Relaxed structures: Fe2SeTe

Films of Fe2SeTe with (11-20) faces were cut to different thicknesses. Each has the bulk's composition, and bare surfaces. The in-plane lattice was held at the bulk's, and all atoms relaxed.

Fe2SeTe (P-6m2), spin-polarized, relaxed in PBE (GPAW):
{"group": "P-6m2", "cell": {"a": 4.01, "c": 5.057}, "sites": [["Fe", "2i", "2/3", "1/3", 0.2402], ["Se", "1a", 0, 0, 0], ["Te", "1d", "1/3", "2/3", 0.5]]}

The (11-20) surface of Fe2SeTe (P-6m2), 4.0 Å film, spin-polarized, relaxed in PBE (GPAW):
8
Lattice="5.0576 0 0 0 6.9456 0 0 0 15.005" pbc="T T F"
Te 2.529 5.209 5.845
Se 0 1.736 6.205
Fe 1.292 0 7.503
Fe 3.766 0 7.503
Fe 1.292 3.473 7.503
Fe 3.766 3.473 7.503
Se 0 5.209 8.8
Te 2.529 1.736 9.16

The (11-20) surface of Fe2SeTe (P-6m2), 6.0 Å film, spin-polarized, relaxed in PBE (GPAW):
12
Lattice="5.0576 0 0 0 6.9456 0 0 0 17.01" pbc="T T F"
Se 0 2.452 5.405
Te 2.529 5.619 6.128
Fe 1.356 3.455 6.932
Fe 3.701 3.455 6.932
Te 2.529 1.699 8.505
Se 0 4.431 8.505
Fe 1.419 6.262 8.505
Fe 3.638 6.262 8.505
Fe 1.356 3.455 10.078
Fe 3.701 3.455 10.078
Te 2.529 5.619 10.882
Se 0 2.452 11.605

The (11-20) surface of Fe2SeTe (P-6m2), 8.0 Å film, spin-polarized, relaxed in PBE (GPAW):
16
Lattice="5.0576 0 0 0 6.9456 0 0 0 19.0151" pbc="T T F"
Te 2.529 5.209 5.105
Se 0 1.736 5.485
Fe 1.295 3.481 6.73
Fe 3.763 3.481 6.73
Fe 1.295 6.938 6.73
Fe 3.763 6.938 6.73
Se 0 5.209 8.032
Te 2.529 1.736 8.352
Te 2.529 5.209 10.663
Se 0 1.736 10.983
Fe 1.295 0.008 12.285
Fe 3.763 0.008 12.285
Fe 1.295 3.465 12.285
Fe 3.763 3.465 12.285
Se 0 5.209 13.53
Te 2.529 1.736 13.91
